Relaxed structures: W3MoS2Se6

In W3MoS2Se6, a fraction x of the W atoms was replaced by Ti. Every composition used one cell of 12 atoms with 3 of these sites, and the atoms and the lattice relaxed.

W3MoS2Se6 (Pmm2), relaxed in r2SCAN+D3(BJ) (our DFT code):
{"group": "Pmm2", "cell": {"a": 3.264, "b": 12.924, "c": 5.654}, "sites": [["Mo", "1b", 0, 0.5, 0.3388], ["S", "2g", 0, 0.3813, 0.6681], ["Se", "2g", 0, 0.1295, 0.3334], ["Se", "2h", 0.5, 0.1298, 0.8327], ["Se", "2h", 0.5, 0.3715, 0.166], ["W", "1a", 0, 0, 0.6667], ["W", "1c", 0.5, 0, 0.166], ["W", "1d", 0.5, 0.5, 0.8281]]}

W3MoS2Se6 (Pmm2), relaxed in rVV10 (our DFT code):
{"group": "Pmm2", "cell": {"a": 3.316, "b": 13.023, "c": 5.745}, "sites": [["Mo", "1b", 0, 0.5, 0.3391], ["S", "2g", 0, 0.3804, 0.6681], ["Se", "2g", 0, 0.1311, 0.3336], ["Se", "2h", 0.5, 0.1315, 0.8327], ["Se", "2h", 0.5, 0.3701, 0.1659], ["W", "1a", 0, 0, 0.6669], ["W", "1c", 0.5, 0, 0.166], ["W", "1d", 0.5, 0.5, 0.8276]]}

W3MoS2Se6 (Pmm2), relaxed in LDA (VASP):
{"group": "Pmm2", "cell": {"a": 3.221, "b": 12.673, "c": 5.578}, "sites": [["Mo", "1b", 0, 0.5, 0.3387], ["S", "2g", 0, 0.3787, 0.6671], ["Se", "2g", 0, 0.1327, 0.3336], ["Se", "2h", 0.5, 0.1331, 0.8328], ["Se", "2h", 0.5, 0.3685, 0.1665], ["W", "1a", 0, 0, 0.6669], ["W", "1c", 0.5, 0, 0.1662], ["W", "1d", 0.5, 0.5, 0.8281]]}

TiW2MoS2Se6 (Pmm2), relaxed in rVV10 (our DFT code):
{"group": "Pmm2", "cell": {"a": 3.349, "b": 12.812, "c": 5.844}, "sites": [["Mo", "1b", 0, 0.5, 0.3485], ["S", "2g", 0, 0.378, 0.6692], ["Se", "2g", 0, 0.1319, "1/3"], ["Se", "2h", 0.5, 0.1322, 0.8327], ["Se", "2h", 0.5, 0.3721, 0.1688], ["Ti", "1d", 0.5, 0.5, 0.8115], ["W", "1a", 0, 0, 0.6663], ["W", "1c", 0.5, 0, 0.1655]]}

TiW2MoS2Se6 (Pmm2), relaxed in LDA (VASP):
{"group": "Pmm2", "cell": {"a": 3.25, "b": 12.345, "c": 5.667}, "sites": [["Mo", "1b", 0, 0.5, 0.3486], ["S", "2g", 0, 0.3754, 0.6704], ["Se", "2g", 0, 0.1348, 0.3318], ["Se", "2h", 0.5, 0.1351, 0.8312], ["Se", "2h", 0.5, 0.3696, 0.1699], ["Ti", "1d", 0.5, 0.5, 0.816], ["W", "1a", 0, 0, 0.6649], ["W", "1c", 0.5, 0, 0.1639]]}

Ti2WMoS2Se6 (Pmm2), relaxed in rVV10 (our DFT code):
{"group": "Pmm2", "cell": {"a": 3.375, "b": 12.732, "c": 5.941}, "sites": [["Mo", "1b", 0, 0.5, 0.3503], ["S", "2g", 0, 0.3781, 0.6688], ["Se", "2g", 0, 0.1338, 0.3316], ["Se", "2h", 0.5, 0.1291, 0.8307], ["Se", "2h", 0.5, 0.3724, 0.1698], ["Ti", "1c", 0.5, 0, 0.1802], ["Ti", "1d", 0.5, 0.5, 0.8119], ["W", "1a", 0, 0, 0.656]]}

Ti3MoS2Se6 (Pmm2), relaxed in rVV10 (our DFT code):
{"group": "Pmm2", "cell": {"a": 3.435, "b": 12.572, "c": 6.004}, "sites": [["Mo", "1b", 0, 0.5, 0.3514], ["S", "2g", 0, 0.3775, 0.6686], ["Se", "2g", 0, 0.1304, 0.3324], ["Se", "2h", 0.5, 0.1307, 0.8321], ["Se", "2h", 0.5, 0.3722, 0.1711], ["Ti", "1a", 0, 0, 0.6649], ["Ti", "1c", 0.5, 0, 0.1646], ["Ti", "1d", 0.5, 0.5, 0.8105]]}
